RbCrW2O8 (P-3m1)

The starting structure is that of KInW2O8 (P-3c1), with In replaced by Cr, and K replaced by Rb.

Method
VASP relaxed the atoms and the lattice in PBE+U, with PBE PAW potentials (O, Cr_pv, Rb_sv, W_sv), a 520 eV cutoff, Gaussian smearing of 0.05 eV, U = 3.7 eV on Cr d, U = 6.2 eV on W d and 5×5×2 k-points along the computed cell's own vectors. r2SCAN was run once at that geometry, with no U, from the same starting spins. Its potential for Cr has the 3p shell in the core. The spins are collinear and spin–orbit coupling is left out, so no moment has an orbital part. An atom's moment is the part within a sphere round it, so the atoms' moments needn't add up to the cell's. In a test, such moments on V to Ni lay typically 0.2 to 0.4 μB from measured ordered moments. In a test, a search of spin orders like the one below ended with antiparallel spins for three in four known antiferromagnets, and with parallel ones for seven in eight ferromagnets.

Computing times, on virtual CPUs of a shared server
Method | k-points | Work | Runs | Total CPU time
PBE+U (VASP) | 5×5×2 | 1 cell of 24 atoms, relaxed | 3 | 76 min
r2SCAN (VASP) | 5×5×2 | 1 cell of 24 atoms, fixed geometry | 1 | 71 min
A total includes any relaxation, mostly from another method's geometry, and further runs for band edges, spin states, other properties or references, whose cells and meshes can differ.

The PBE+U formation energy is against the pure elements, each relaxed by the same method but with no U on Cr or W. It includes the fitted corrections of Wang et al. (2021) that the Materials Project uses: −0.687 eV for each O, −1.999 eV for each Cr and −4.438 eV for each W. In a test on known compounds, such values lay typically 0.05 eV per atom from measured enthalpies, and over 0.18 in one case of ten. It doesn't show whether the crystal is stable against other compounds.

Structure
The crystal is trigonal (P-3m1). Its 24-atom cell in extended XYZ format, in Å:
24
Lattice="5.8017 0 0 -2.9008 5.0244 0 0 0 15.519" pbc="T T T"
O 4.407 0.805 14.339
O 0 3.35 11.265
O 2.901 1.675 12.013
O 0 1.61 8.939
O 1.394 0.805 14.339
O 1.506 4.219 8.939
O 4.407 0.805 6.58
O 0 3.35 3.506
O 0 1.61 1.18
O 2.901 3.414 14.339
O -1.506 4.219 1.18
O 1.506 4.219 1.18
O -1.506 4.219 8.939
O 1.394 0.805 6.58
O 2.901 1.675 4.254
O 2.901 3.414 6.58
Cr 0 0 7.76
Cr 0 0 0
Rb 0 0 3.88
Rb 0 0 11.639
W 0 3.35 1.729
W 2.901 1.675 13.79
W 0 3.35 9.488
W 2.901 1.675 6.031

Spin moments in μB, in the same order of atoms:
PBE+U: −0.01 0.01 0.01 −0.01 −0.01 −0.01 −0.01 0.01 −0.01 −0.01 −0.01 −0.01 −0.01 −0.01 0.01 −0.01 2.87 2.87 0.00 0.00 0.02 0.02 0.02 0.02
r2SCAN: 0.00 0.02 0.02 0.00 0.00 0.00 0.00 0.02 0.00 0.00 0.00 0.00 0.00 0.00 0.02 0.00 2.80 2.80 0.00 0.00 0.03 0.03 0.03 0.03

Results
Net spin moment of the 24-atom cell: PBE+U gives 6.00 μB, r2SCAN gives 6.00 μB
Formation energy: PBE+U gives −2.222 eV/atom
Volume: PBE+U gives 18.85 Å³ per atom

In PBE+U the state given has parallel spins, and a gap at the computed k-points. Its spins started with sizes of 4 μB on Cr and 0.6 μB on W. The crystal was first relaxed from a start with parallel spins, and one other pattern of signs was then tried at that geometry. The first state is the one given. The other had antiparallel spins that cancel, and lay within 1 meV per atom of Cr of it, above or below. So small a difference leaves the true order open. The relaxation kept the symmetry of the atoms and their starting spins. Any distortions of under 0.02 Å were then averaged out. The crystal started in the space group P-3c1 and ended in P-3m1.